Relaxed structures: CuO

In CuO, every Cu atom was replaced by Cr, Fe or Zn. Each began in the structure of CuO, and the atoms and the lattice relaxed within its symmetry.

CuO (P42/mmc), relaxed in LDA+U (our DFT code):
{"group": "P4_2/mmc", "cell": {"a": 2.866, "c": 5.071}, "sites": [["Cu", "2c", 0, 0.5, 0], ["O", "2e", 0, 0, 0.25]]}

CrO (P42/mmc), spin-polarized, not the ground state, relaxed in PBEsol (VASP):
{"group": "P4_2/mmc", "cell": {"a": 2.96, "c": 5.117}, "sites": [["Cr", "2c", 0, 0.5, 0], ["O", "2e", 0, 0, 0.25]]}

CrO (P42/mmc), spin-polarized, not the ground state, relaxed in LDA+U (our DFT code) (doubtful):
{"group": "P4_2/mmc", "cell": {"a": 3.003, "c": 5.255}, "sites": [["Cr", "2c", 0, 0.5, 0], ["O", "2e", 0, 0, 0.25]]}

CrO (P42/mmc), spin-polarized, not the ground state, relaxed in MS-B86bl (VASP):
{"group": "P4_2/mmc", "cell": {"a": 2.995, "c": 5.288}, "sites": [["Cr", "2c", 0, 0.5, 0], ["O", "2e", 0, 0, 0.25]]}

CrO (P42/mmc), spin-polarized, not the ground state, relaxed in HSE06 (our DFT code) (doubtful):
{"group": "P4_2/mmc", "cell": {"a": 3.04, "c": 5.322}, "sites": [["Cr", "2c", 0, 0.5, 0], ["O", "2e", 0, 0, 0.25]]}

FeO (P42/mmc), spin-polarized, not the ground state, relaxed in MS-B86bl (VASP):
{"group": "P4_2/mmc", "cell": {"a": 2.825, "c": 5.184}, "sites": [["Fe", "2c", 0, 0.5, 0], ["O", "2e", 0, 0, 0.25]]}

FeO (P42/mmc), spin-polarized, not the ground state, relaxed in HSE06 (our DFT code) (doubtful):
{"group": "P4_2/mmc", "cell": {"a": 3.036, "c": 5.337}, "sites": [["Fe", "2c", 0, 0.5, 0], ["O", "2e", 0, 0, 0.25]]}

ZnO (P42/mmc), unstable to distortion according to a learned potential, relaxed in PBEsol (VASP):
{"group": "P4_2/mmc", "cell": {"a": 2.982, "c": 5.357}, "sites": [["O", "2e", 0, 0, 0.25], ["Zn", "2c", 0, 0.5, 0]]}

ZnO (P42/mmc), unstable to distortion according to a learned potential, relaxed in LDA+U (our DFT code):
{"group": "P4_2/mmc", "cell": {"a": 2.941, "c": 5.31}, "sites": [["O", "2e", 0, 0, 0.25], ["Zn", "2c", 0, 0.5, 0]]}

ZnO (P42/mmc), unstable to distortion according to a learned potential, relaxed in r2SCAN (our DFT code):
{"group": "P4_2/mmc", "cell": {"a": 2.971, "c": 5.356}, "sites": [["O", "2e", 0, 0, 0.25], ["Zn", "2c", 0, 0.5, 0]]}

ZnO (P42/mmc), unstable to distortion according to a learned potential, relaxed in MS-B86bl (VASP):
{"group": "P4_2/mmc", "cell": {"a": 3.024, "c": 5.415}, "sites": [["O", "2e", 0, 0, 0.25], ["Zn", "2c", 0, 0.5, 0]]}

ZnO (P42/mmc), unstable to distortion according to a learned potential, relaxed in HSE06 (our DFT code):
{"group": "P4_2/mmc", "cell": {"a": 2.992, "c": 5.356}, "sites": [["O", "2e", 0, 0, 0.25], ["Zn", "2c", 0, 0.5, 0]]}

FeO (P42/mmc), held on the lattice of CuO, spin-polarized, relaxed in PBEsol (VASP):
{"group": "P4_2/mmc", "cell": {"a": 2.897, "c": 5.103}, "sites": [["Fe", "2c", 0, 0.5, 0], ["O", "2e", 0, 0, 0.25]]}

FeO (P42/mmc), held on the lattice of CuO, spin-polarized, relaxed in LDA+U (our DFT code) (doubtful):
{"group": "P4_2/mmc", "cell": {"a": 2.866, "c": 5.071}, "sites": [["Fe", "2c", 0, 0.5, 0], ["O", "2e", 0, 0, 0.25]]}

FeO (P42/mmc), held on the lattice of CuO, spin-polarized, relaxed in r2SCAN (our DFT code) (doubtful):
{"group": "P4_2/mmc", "cell": {"a": 2.894, "c": 5.126}, "sites": [["Fe", "2c", 0, 0.5, 0], ["O", "2e", 0, 0, 0.25]]}

FeO (P42/mmc), held on the lattice of CuO, spin-polarized, relaxed in MS-B86bl (VASP) (doubtful):
{"group": "P4_2/mmc", "cell": {"a": 2.935, "c": 5.151}, "sites": [["Fe", "2c", 0, 0.5, 0], ["O", "2e", 0, 0, 0.25]]}

FeO (P42/mmc), held on the lattice of CuO, spin-polarized, relaxed in HSE06 (our DFT code) (doubtful):
{"group": "P4_2/mmc", "cell": {"a": 2.92, "c": 5.108}, "sites": [["Fe", "2c", 0, 0.5, 0], ["O", "2e", 0, 0, 0.25]]}
